ZrTaPt8 (Cmmm)

This crystal was modelled from TaAu4 (I4/mmm) by replacing 50% of the Ta by Zr in an ordered pattern, then replacing Au by Pt.

Method
Our DFT code relaxed the cell in r2SCAN, with our DFT code's soft PAW datasets, plane waves to 500 eV, Gaussian smearing of 0.1 eV. That geometry also served for RPA@r2SCAN (VASP). A copy was also relaxed with the hybrid HSE06 (our DFT code) and PBEsol (VASP).

Computing times, on virtual CPUs of a shared AMD EPYC server
Method | k-points | One run
r2SCAN (our DFT code) | 8×7×7 | 1.7 min on 1 CPU
r2SCAN (VASP) | 8×7×7 | not given
PBEsol (VASP) | 8×7×7 | not given
SCAN (VASP) | 8×7×7 | not given
r2SCAN-L (VASP) | 8×7×7 | not given
HSE06 (our DFT code) | 8×7×7 | 2 min on 12 CPUs
RPA@r2SCAN (VASP) | n/a | not given
One run is the wall time to compute the 10-atom cell from scratch, at fixed geometry with those k-points, plus any analysis of its bands, orbitals and charges, which differs between methods. The RPA's time for a cell covers about twenty starts of its program, on the primitive cell and several k-meshes, which count as one run.

The RPA's numerical error is about 5 meV per atom in a crystal with a clear gap and 15 in one without, or at times three times that, so it doesn't resolve smaller differences. HSE06 tends to make a metal's bands too wide and its moments too large, so a GGA is often nearer to measurement. The density of states is a broadened average over interpolated bands, and can be 20% or more from the value at the Fermi level itself.

Structure
The crystal is orthorhombic, Cmmm (No. 65), with a = 3.981 Å, b = 20.153 Å, c = 3.981 Å. Its sites are Zr 2a (0, 0, 0); Ta 2c (0, 1/2, 1/2); Pt 4i (0, 0.2017, 0), 4j (0, 0.2992, 1/2), 4i (0, 0.4010, 0), 4j (0, 0.0987, 1/2).

Properties
Method | Formation energy (eV/atom) | Volume per atom (Å³) | Density of states at E_F (states/eV per atom)
r2SCAN | −0.390 | 15.97 | 0.96
HSE06 | −0.435 | 15.84 | 0.61
PBEsol | −0.370 | 15.66 | 1.05
RPA@r2SCAN | −0.379 | n/a | n/a

It has no band gap in r2SCAN, and the states at the Fermi level are mainly Pt d. It has none in HSE06 either.

Stability
At 0 K, the machine-learned potential MACE-MPA-0 finds no imaginary vibration in a supercell of 40 atoms.